HfZr2TiS2O6 (C2)

This crystal was built from HfZr2TiO8 (C222; itself made from TiO2 by substitution) by replacing 25% of the O by S in an ordered pattern.

How was it computed?
HSE06: hybrid DFT (VASP), gave the structure
G0W0@r2SCAN: many-body GW (VASP), at the HSE06 geometry

Computing times, on virtual CPUs of a shared AMD EPYC server
Method | k-points | One run
HSE06 (VASP) | 3×3×3 | 14 min on 16 CPUs
r2SCAN (VASP) | 5×5×4 | 4.2 min on 2 CPUs
rMS-RPBEl (VASP) | 5×5×4 | 2.8 min on 4 CPUs
SCAN (VASP) | 5×5×4 | 8.7 min on 1 CPU
CAM-B3LYP (VASP) | 3×3×3 | 15 min on 16 CPUs
G0W0@r2SCAN (VASP) | 2×2×2 | 7 min on 12 CPUs
evGW0@r2SCAN (VASP) | 2×2×2 | 8.7 min on 16 CPUs
One run is the wall time to compute the 12-atom cell from scratch, at fixed geometry with those k-points, plus any analysis of its bands, orbitals and charges, which differs between methods. Semilocal runs correct the energies, forces and stresses of HSE06 (VASP) and CAM-B3LYP (VASP) for a coarse k-mesh, and a single run's time leaves them out.

The cell's proportions changed by 27% as it relaxed. A machine-learned potential finds that this structure, once disturbed, distorts and gains at least 114 meV per atom. The G0W0@r2SCAN gap is rough, as its basis and k-mesh aren't fully converged. The formation energy's elemental references include the S8 molecule. The HSE06 k-mesh is coarse, which can put its gap about 0.05 eV off.

Where are the atoms?
The crystal is monoclinic (C2). Its primitive cell in POSCAR format:
HfZr2TiS2O6
1.0
-0.3798 -3.1379 -5.1536
-0.3798 -3.1379 5.1536
-6.2408 -0.7593 0
S O Ti Zr Hf
2 6 1 2 1
Direct
0.7028 0.2972 0.5
0.2574 0.7426 0
0.2146 0.2992 0.731
0.2911 0.7089 0.5
0.8363 0.7442 0.8007
0.7008 0.7854 0.269
0.8005 0.1995 0
0.2558 0.1637 0.1993
0.4749 0.5251 0.5
0.9805 0.5191 0.7599
0.4809 0.0195 0.2401
0.0044 0.9956 0

What is known of its stability?
At 0 K, the machine-learned potential SevenNet-l3i5 finds it unstable, with imaginary vibration at the zone centre (down to 162i cm⁻¹).

What does the calculation predict?
Property | HSE06 | G0W0@r2SCAN
Band gap (eV) | 2.36 | 2.89
Formation energy (eV/atom) | −2.809 | n/a
Volume per atom (Å³) | 16.57 | n/a

In HSE06 the gap is indirect. The self-consistent evGW0@r2SCAN in the program VASP gives a band gap of 3.31 eV. CAM-B3LYP typically makes a semiconductor's gap 2.5 eV too wide. The hybrid CAM-B3LYP in the program VASP disagrees on the band gap, giving 5.14 eV. Local-orbital PBEsol in the program SIESTA disagrees on the band gap, giving 1.28 eV.